Relaxed structures: Mo3Co3Al2

Hydrostatic pressure was applied to Mo3Co3Al2. The atoms and the lattice relaxed at each pressure.

Mo3Co3Al2 (R32), relaxed in SG4 (VASP):
{"group": "R32", "cell": {"a": 6.935, "c": 7.55}, "sites": [["Al", "6c", 0, 0, 0.2], ["Co", "9d", 0, 0.2985, 0], ["Mo", "9e", 0, 0.7643, 0.5]]}

Mo3Co3Al2 (R32), at 4 GPa, relaxed in r2SCAN (our DFT code):
{"group": "R32", "cell": {"a": 6.916, "c": 7.531}, "sites": [["Al", "6c", 0, 0, 0.1998], ["Co", "9d", 0, 0.2962, 0], ["Mo", "9e", 0, 0.764, 0.5]]}

Mo3Co3Al2 (R32), at 4 GPa, relaxed in PBEsol (our DFT code):
{"group": "R32", "cell": {"a": 6.895, "c": 7.499}, "sites": [["Al", "6c", 0, 0, 0.1998], ["Co", "9d", 0, 0.2979, 0], ["Mo", "9e", 0, 0.7636, 0.5]]}

Mo3Co3Al2 (R32), at 4 GPa, relaxed in SG4 (VASP):
{"group": "R32", "cell": {"a": 6.895, "c": 7.505}, "sites": [["Al", "6c", 0, 0, 0.2], ["Co", "9d", 0, 0.2977, 0], ["Mo", "9e", 0, 0.7635, 0.5]]}

Mo3Co3Al2 (R32), at 4 GPa, relaxed in r2SCAN+rVV10 (our DFT code):
{"group": "R32", "cell": {"a": 6.901, "c": 7.515}, "sites": [["Al", "6c", 0, 0, 0.1997], ["Co", "9d", 0, 0.296, 0], ["Mo", "9e", 0, 0.7638, 0.5]]}

Mo3Co3Al2 (R32), at 4 GPa, relaxed in HSE06 (our DFT code):
{"group": "R32", "cell": {"a": 6.869, "c": 7.519}, "sites": [["Al", "6c", 0, 0, 0.1977], ["Co", "9d", 0, 0.2967, 0], ["Mo", "9e", 0, 0.7658, 0.5]]}

Mo3Co3Al2 (R32), at 8 GPa, relaxed in r2SCAN (our DFT code):
{"group": "R32", "cell": {"a": 6.878, "c": 7.49}, "sites": [["Al", "6c", 0, 0, 0.1999], ["Co", "9d", 0, 0.2954, 0], ["Mo", "9e", 0, 0.7634, 0.5]]}

Mo3Co3Al2 (R32), at 8 GPa, relaxed in PBEsol (our DFT code):
{"group": "R32", "cell": {"a": 6.858, "c": 7.458}, "sites": [["Al", "6c", 0, 0, 0.1999], ["Co", "9d", 0, 0.2971, 0], ["Mo", "9e", 0, 0.7629, 0.5]]}

Mo3Co3Al2 (R32), at 8 GPa, relaxed in SG4 (VASP):
{"group": "R32", "cell": {"a": 6.857, "c": 7.464}, "sites": [["Al", "6c", 0, 0, 0.2001], ["Co", "9d", 0, 0.2969, 0], ["Mo", "9e", 0, 0.7629, 0.5]]}

Mo3Co3Al2 (R32), at 8 GPa, relaxed in r2SCAN+rVV10 (our DFT code):
{"group": "R32", "cell": {"a": 6.864, "c": 7.474}, "sites": [["Al", "6c", 0, 0, 0.1999], ["Co", "9d", 0, 0.2952, 0], ["Mo", "9e", 0, 0.7632, 0.5]]}

Mo3Co3Al2 (R32), at 8 GPa, relaxed in HSE06 (our DFT code):
{"group": "R32", "cell": {"a": 6.834, "c": 7.477}, "sites": [["Al", "6c", 0, 0, 0.1978], ["Co", "9d", 0, 0.2959, 0], ["Mo", "9e", 0, 0.7651, 0.5]]}

Mo3Co3Al2 (R32), at 12 GPa, relaxed in r2SCAN (our DFT code):
{"group": "R32", "cell": {"a": 6.843, "c": 7.451}, "sites": [["Al", "6c", 0, 0, 0.2], ["Co", "9d", 0, 0.2947, 0], ["Mo", "9e", 0, 0.7628, 0.5]]}

Mo3Co3Al2 (R32), at 12 GPa, relaxed in PBEsol (our DFT code):
{"group": "R32", "cell": {"a": 6.823, "c": 7.42}, "sites": [["Al", "6c", 0, 0, 0.2], ["Co", "9d", 0, 0.2964, 0], ["Mo", "9e", 0, 0.7624, 0.5]]}

Mo3Co3Al2 (R32), at 12 GPa, relaxed in SG4 (VASP):
{"group": "R32", "cell": {"a": 6.823, "c": 7.426}, "sites": [["Al", "6c", 0, 0, 0.2002], ["Co", "9d", 0, 0.2962, 0], ["Mo", "9e", 0, 0.7624, 0.5]]}

Mo3Co3Al2 (R32), at 12 GPa, relaxed in r2SCAN+rVV10 (our DFT code):
{"group": "R32", "cell": {"a": 6.829, "c": 7.436}, "sites": [["Al", "6c", 0, 0, 0.2], ["Co", "9d", 0, 0.2945, 0], ["Mo", "9e", 0, 0.7626, 0.5]]}

Mo3Co3Al2 (R32), at 12 GPa, relaxed in HSE06 (our DFT code):
{"group": "R32", "cell": {"a": 6.8, "c": 7.438}, "sites": [["Al", "6c", 0, 0, 0.1979], ["Co", "9d", 0, 0.2952, 0], ["Mo", "9e", 0, 0.7645, 0.5]]}
